Relaxed structures: HfTi2

A uniaxial stress strained HfTi2 along [001]. Positive strain is tensile. Indices refer to the conventional cell of the ordered crystal (C2/m). On the hexagonal axes of the simpler crystal in which Ti and Hf aren't told apart, [001] is of the type <10-11>. The atoms and the rest of the lattice relaxed, so that the only stress is the imposed one.

HfTi2 (C2/m), -2.4% uniaxial strain along [001], relaxed in PBE:
{"group": "C2/m", "cell": {"a": 11.003, "b": 3.086, "c": 6.9, "beta": 103.52}, "sites": [["Hf", "4i", 0.0217, 0, 0.2927], ["Ti", "4i", 0.1475, 0.5, 0.0316], ["Ti", "4i", 0.1984, 0.5, 0.6393]]}

HfTi2 (C2/m), -1.2% uniaxial strain along [001], relaxed in PBE:
{"group": "C2/m", "cell": {"a": 10.97, "b": 3.073, "c": 6.985, "beta": 103.67}, "sites": [["Hf", "4i", 0.0223, 0, 0.2942], ["Ti", "4i", 0.1463, 0.5, 0.0303], ["Ti", "4i", 0.1988, 0.5, 0.6405]]}

HfTi2 (C2/m), +1.2% uniaxial strain along [001], relaxed in PBE:
{"group": "C2/m", "cell": {"a": 10.901, "b": 3.05, "c": 7.154, "beta": 104.01}, "sites": [["Hf", "4i", 0.0234, 0, 0.2968], ["Ti", "4i", 0.1444, 0.5, 0.0283], ["Ti", "4i", 0.1993, 0.5, 0.6423]]}

HfTi2 (C2/m), +2.4% uniaxial strain along [001], relaxed in PBE:
{"group": "C2/m", "cell": {"a": 10.865, "b": 3.04, "c": 7.239, "beta": 104.21}, "sites": [["Hf", "4i", 0.0239, 0, 0.2978], ["Ti", "4i", 0.1436, 0.5, 0.0275], ["Ti", "4i", 0.1995, 0.5, 0.6429]]}

HfTi2 (C2/m), +2.4% uniaxial strain along [001], other dimensions held, relaxed in PBE:
{"group": "C2/m", "cell": {"a": 10.951, "b": 3.061, "c": 7.239, "beta": 104.16}, "sites": [["Hf", "4i", 0.0237, 0, 0.2975], ["Ti", "4i", 0.1439, 0.5, 0.0277], ["Ti", "4i", 0.1993, 0.5, 0.6429]]}
